Relaxed structures: GeO2

One point defect at a time was put into GeO2: O vacancy; Ge vacancy. The perfect cell has 24 atoms. Its lattice was held, and the atoms relaxed.

A neutral O vacancy in GeO2 (P42/mnm), 24-atom cell, relaxed in PBE (VASP):
{"group": "Imm2", "cell": {"a": 6.344, "b": 11.632, "c": 6.344}, "sites": [["Ge", "2a", 0, 0, 0.0149], ["Ge", "2b", 0, 0.5, 0.9981], ["Ge", "4d", 0, 0.1197, 0.5134], ["Ge", "4d", 0, 0.2504, 0.0024], ["Ge", "4d", 0, 0.3743, 0.4956], ["O", "2a", 0, 0, 0.3011], ["O", "2b", 0, 0.5, 0.3058], ["O", "2b", 0, 0.5, 0.6908], ["O", "4d", 0, 0.2459, 0.3092], ["O", "4d", 0, 0.2534, 0.695], ["O", "8e", 0.1919, 0.1238, 0.9868], ["O", "8e", 0.1923, 0.376, 0.0045]]}

A neutral Ge vacancy in GeO2 (P42/mnm), 24-atom cell, spin-polarized, relaxed in PBE (VASP):
{"group": "Immm", "cell": {"a": 6.344, "b": 6.344, "c": 11.632}, "sites": [["Ge", "2b", 0, 0.5, 0.5], ["Ge", "4i", 0, 0, 0.1244], ["Ge", "4i", 0, 0, 0.3751], ["Ge", "4j", 0, 0.5, 0.2446], ["O", "4e", 0.1937, 0, 0], ["O", "4f", 0.1868, 0, 0.5], ["O", "8l", 0, 0.2955, 0.1318], ["O", "8l", 0, 0.3079, 0.3748], ["O", "8m", 0.1955, 0, 0.2524]]}
